Relaxed structures: Ta2Pd3

Films of Ta2Pd3 with (110) faces were cut to different thicknesses. Each has the bulk's composition, and bare surfaces. Indices refer to the conventional cell of the ordered crystal (I4/mmm). On the cubic axes of the simpler crystal in which Pd and Ta aren't told apart, (110) is of the type {100}. The in-plane lattice was held at the bulk's, and all atoms relaxed.

Ta2Pd3 (I4/mmm), relaxed in PBEsol:
{"group": "I4/mmm", "cell": {"a": 2.806, "c": 19.76}, "sites": [["Pd", "2a", 0, 0, 0], ["Pd", "4e", 0, 0, 0.1991], ["Ta", "4e", 0, 0, 0.398]]}

The (110) surface of Ta2Pd3 (I4/mmm), 4.0 Å film, relaxed in r2SCAN:
10
Lattice="3.9902 0 0 -1.9951 9.9634 0 0 0 14.9872" pbc="T T F"
Pd 1.995 3.917 6.542
Pd 0 6.046 6.542
Pd 1.995 0 6.618
Ta 0 2.058 6.58
Ta 1.995 7.906 6.58
Pd 0 0 8.369
Ta 1.995 2.058 8.407
Pd 0 3.917 8.445
Pd 1.995 6.046 8.445
Ta 0 7.906 8.407

The (110) surface of Ta2Pd3 (I4/mmm), 4.0 Å film, relaxed in PBEsol:
10
Lattice="3.9683 0 0 -1.9841 9.8805 0 0 0 14.9872" pbc="T T F"
Pd 1.984 0 6.628
Ta 0 2.045 6.578
Pd 1.984 3.896 6.554
Pd 0 5.985 6.554
Ta 1.984 7.835 6.578
Pd 0 0 8.359
Ta 1.984 2.045 8.409
Pd 0 3.896 8.434
Pd 1.984 5.985 8.434
Ta 0 7.835 8.409

The (110) surface of Ta2Pd3 (I4/mmm), 6.0 Å film, relaxed in r2SCAN:
15
Lattice="3.9902 0 0 -1.9951 9.9634 0 0 0 16.9744" pbc="T T F"
Pd 1.995 3.883 6.469
Pd 0 6.081 6.469
Pd 1.995 0 6.573
Ta 0 2.084 6.621
Ta 1.995 7.879 6.621
Pd 0 0 8.487
Ta 1.995 2.029 8.487
Pd 0 3.985 8.487
Pd 1.995 5.979 8.487
Ta 0 7.935 8.487
Pd 1.995 0 10.401
Ta 0 2.084 10.353
Ta 1.995 7.879 10.353
Pd 1.995 3.883 10.505
Pd 0 6.081 10.505

The (110) surface of Ta2Pd3 (I4/mmm), 6.0 Å film, relaxed in PBEsol:
15
Lattice="3.9683 0 0 -1.9841 9.8805 0 0 0 16.9744" pbc="T T F"
Pd 1.984 3.875 6.502
Pd 0 6.006 6.502
Pd 1.984 0 6.583
Ta 0 2.073 6.613
Ta 1.984 7.808 6.613
Pd 0 0 8.487
Ta 1.984 2.009 8.487
Pd 0 3.946 8.487
Pd 1.984 5.934 8.487
Ta 0 7.872 8.487
Pd 1.984 0 10.392
Ta 0 2.073 10.361
Ta 1.984 7.808 10.361
Pd 1.984 3.875 10.472
Pd 0 6.006 10.472

The (110) surface of Ta2Pd3 (I4/mmm), 7.9 Å film, relaxed in r2SCAN:
20
Lattice="3.9902 0 0 -1.9951 9.9634 0 0 0 18.9616" pbc="T T F"
Pd 1.995 3.854 6.457
Pd 0 6.11 6.457
Pd 1.995 0 6.587
Ta 0 2.039 6.614
Ta 1.995 7.924 6.614
Pd 0 3.987 8.414
Pd 1.995 5.977 8.414
Pd 0 0 8.465
Ta 1.995 2.035 8.516
Ta 0 7.928 8.516
Ta 0 2.035 10.445
Ta 1.995 7.928 10.445
Pd 1.995 0 10.496
Pd 1.995 3.987 10.547
Pd 0 5.977 10.547
Ta 1.995 2.039 12.347
Ta 0 7.924 12.347
Pd 0 0 12.375
Pd 0 3.854 12.505
Pd 1.995 6.11 12.505

The (110) surface of Ta2Pd3 (I4/mmm), 7.9 Å film, relaxed in PBEsol:
20
Lattice="3.9683 0 0 -1.9841 9.8805 0 0 0 18.9616" pbc="T T F"
Pd 1.984 3.853 6.5
Pd 0 6.028 6.5
Pd 1.984 0 6.594
Ta 0 2.031 6.607
Ta 1.984 7.849 6.607
Pd 0 3.95 8.436
Pd 1.984 5.931 8.436
Pd 0 0 8.466
Ta 1.984 2.014 8.517
Ta 0 7.866 8.517
Ta 0 2.014 10.444
Ta 1.984 7.866 10.444
Pd 1.984 0 10.496
Pd 1.984 3.95 10.526
Pd 0 5.931 10.526
Pd 0 0 12.367
Ta 1.984 2.031 12.355
Ta 0 7.849 12.355
Pd 0 3.853 12.462
Pd 1.984 6.028 12.462
